Computed properties of HfCuF6 (P-3)

This crystal was built from HfAgF6 (P-1) by replacing Ag by Cu, then rearranging the Cu and Hf atoms into a pattern of space group P-3.

VASP relaxed the cell in PBEsol, with PBE PAW potentials (F, Cu, Hf_pv), a 520 eV cutoff, Gaussian smearing of 0.1 eV. That geometry also served for the hybrid HSE06 (VASP).

Computing times, on virtual CPUs of a shared Intel Xeon server
Method | k-points | One run
PBEsol (VASP) | 7×7×2 | not given
r2SCAN (VASP) | 7×7×2 | not given
MVS (VASP) | 7×7×2 | not given
HSE06 (VASP) | 4×4×1 | not given
PBEsol+DMFT (w2dynamics) | 8×8×2 | 21 min on 8 CPUs
One run is the wall time to compute the 24-atom cell from scratch, at fixed geometry with those k-points, plus any analysis of its bands, orbitals and charges, which differs between methods. DMFT's k-points and times are for primitive cells, which can have fewer atoms, and one run covers its bands and all the iterations of its loop.

An atom moved by 1.2 Å as the cell relaxed, so its bonds may not be those that it was built with. A machine-learned potential finds that this structure, once disturbed, distorts and gains at least 11 meV per atom. The spins were started parallel, and another order may lie lower.

{"space_group": "P-3 (No. 147)", "abc_angstrom": [5.345, 5.345, 13.428], "angles": [90, 90, 120], "sites": [["F", "6g", 0.3713, 0.0122, 0.2493], ["F", "6g", 0.3069, 0.3133, 0.0778], ["F", "6g", 0.2495, 0.346, 0.417], ["Cu", "2d", 0.6667, 0.3333, 0.0781], ["Hf", "1b", 0, 0, 0.5], ["Hf", "2d", 0.3333, 0.6667, 0.3001], ["Cu", "1a", 0, 0, 0]]}

In PBEsol another ordering, of space group R-3, lies 125 meV/atom lower.

Property | Method and value
Band gap (eV) | PBEsol gives 0.00, HSE06 gives 1.92
Formation energy (eV/atom) | PBEsol gives −2.796
Spin moment per atom (μB) | PBEsol gives 0.13, HSE06 gives 0.12
Volume per atom (Å³) | PBEsol gives 13.84

It has no band gap in PBEsol. In Quantum ESPRESSO, PBEsol converged to another spin state. The machine-learned potential SevenNet-0 has no result, as it relaxes the crystal to another structure. Dynamical mean-field theory (PBEsol+DMFT in w2dynamics; U = 9.4 eV and J = 0.98 eV on Cu d; a static U of 12 eV on F p) describes the paramagnet at 600 K. Such results depend on U and J, and a gap is typically 0.6 eV off. The paramagnet is an insulator, whose states are 60% Cu d just below the gap and 0% just above. It has a gap of about 4.3 eV and unscreened d moments of up to 1.0 μB. These are doubtful, since the loop parted the Cu sites' d counts by 0.3 electrons, which may be an artefact of its fixed density.